Trigonal Mg4CoO5 from first principles

The starting structure is that of MgO (Fm-3m), with 1/5 of the Mg replaced by Co in one ordered arrangement.

The geometry is from PBEsol (VASP, 520 eV cutoff) under symmetry constraints. Values from the machine-learned potential MACE-MPA-0 follow a separate relaxation.

Computing times, on virtual CPUs of a shared server
Method | k-points | One run
PBEsol (VASP) | 12×12×12 | 2.3 min on 8 CPUs
MACE-MPA-0 | n/a | under 1 s on 1 CPU
One run is the wall time to compute the 10-atom cell from scratch, at fixed geometry with those k-points, plus any analysis of its bands, orbitals and charges, which differs between methods.

The density of states is a broadened average over interpolated bands, and can be 20% or more from the value at the Fermi level itself. PBEsol often misses the gap of magnetic compounds like this one. The spins were started parallel, and another order may lie lower.

The crystal is trigonal (R-3m). Its primitive cell in POSCAR format:
Mg4CoO5
1.0
1.4821 2.5671 0
-1.4821 2.5671 0
0 -1.7114 12.1606
O Mg Co
5 4 1
Direct
0.7009 0.7009 0.1027
0.1 0.1 0.2999
0.5 0.5 0.5
0.9 0.9 0.7001
0.2991 0.2991 0.8973
0.3999 0.3999 0.1996
0.8 0.8 0.3999
0.2 0.2 0.6001
0.6001 0.6001 0.8004
0 0 0

At 0 K, MACE-MPA-0 finds no imaginary vibration in a supercell of 40 atoms.

Property | Method and value
Formation energy (eV/atom) | PBEsol gives −2.382
Bulk modulus (GPa) | MACE-MPA-0 gives 157
Density of states within 0.4 eV of E_F (states/eV per atom) | PBEsol gives 0.24